Relaxed structures: Sb8PTe11

A second P atom was put on Te sites at different distances from the first, in P-doped Sb2Te3. All runs used one cell of 20 atoms, in which the atoms and the in-plane lattice relaxed.

A sheet of Sb8PTe11, spin-polarized, relaxed in PBE:
20
Lattice="8.4972 0 0 -4.2486 7.3588 0 0 0 20.361" pbc="T T F"
Te -0.02 2.465 6.421
Te 4.269 2.465 6.421
Te -2.124 6.109 6.421
Te 2.124 6.132 6.447
Sb 2.124 1.226 8.09
Sb 6.373 1.259 8.202
Sb -0.028 4.89 8.202
Sb 4.277 4.89 8.202
Te -2.124 3.679 10.123
Te 0.014 0.008 10.169
Te 4.234 0.008 10.169
Te 2.124 3.663 10.169
Sb 2.124 6.132 12.173
Sb 0.147 2.368 12.308
Sb 4.102 2.368 12.308
Sb -2.124 6.302 12.308
P 2.124 1.226 13.661
Te 6.373 1.178 13.938
Te 0.042 4.93 13.938
Te 4.207 4.93 13.938

A sheet of Sb4PTe5, close pair, relaxed in PBE:
20
Lattice="8.4508 -0.0004 0 -4.2257 7.3184 0 0 0 20.361" pbc="T T F"
Te 2.091 6.111 6.436
Te 4.139 2.415 6.496
Te -2.136 6.186 6.496
Te -0.068 2.478 6.627
Sb 6.251 1.224 8.224
Sb 4.241 4.869 8.179
Sb -0.048 4.952 8.224
Sb 2.258 1.136 8.5
Te -2.11 3.657 10.11
Te 8.388 0.002 10.187
P 4.113 0.065 10.21
Te 2.079 3.712 10.187
Sb 4.137 2.201 12.026
Sb -1.951 6.294 12.026
Sb 0.18 2.335 12.285
Sb 2.148 6.078 12.294
P 2.207 1.165 13.518
Te 4.27 4.852 13.766
Te 6.306 1.224 13.909
Te -0.021 4.904 13.909

A sheet of Sb4PTe5, middle pair, spin-polarized, relaxed in PBE:
20
Lattice="8.3755 0 0 -4.1877 7.2534 0 0 0 20.361" pbc="T T F"
Te -0.043 2.443 6.381
Te 4.231 2.443 6.381
Te -2.094 5.994 6.381
Te 2.094 6.044 6.529
Sb 2.094 1.209 8.008
Sb 6.282 1.376 8.287
Sb -0.145 4.752 8.287
Sb 4.332 4.752 8.287
P -2.094 3.627 9.797
Te 0.029 0.017 10.165
Te 4.159 0.017 10.165
Te 2.094 3.593 10.165
Sb 2.094 6.044 12.165
Sb 0.115 2.351 12.326
Sb 4.073 2.351 12.326
Sb -2.094 6.177 12.326
P 2.094 1.209 13.654
Te 6.282 1.147 13.993
Te 0.054 4.867 13.993
Te 4.134 4.867 13.993

A sheet of Sb4PTe5, far pair, relaxed in PBE:
20
Lattice="8.3797 0 0 -4.1899 7.252 0 0 0 20.361" pbc="T T F"
Te -0.063 2.388 6.358
Te 4.252 2.388 6.358
Te 2.095 6.09 6.366
P -2.095 6.02 6.64
Sb 2.095 1.05 7.955
Sb -0.143 4.899 8.036
Sb 4.333 4.899 8.036
Sb 6.285 1.232 8.228
Te -2.095 3.643 10.08
Te 0.029 0 10.181
Te 4.161 0 10.181
Te 2.095 3.61 10.281
Sb 2.095 6.02 12.135
Sb 0.143 2.353 12.323
Sb 4.047 2.353 12.323
Sb -2.095 6.202 12.407
P 2.095 1.233 13.72
Te 6.285 1.163 13.995
Te 0.062 4.864 14.004
Te 4.128 4.864 14.004
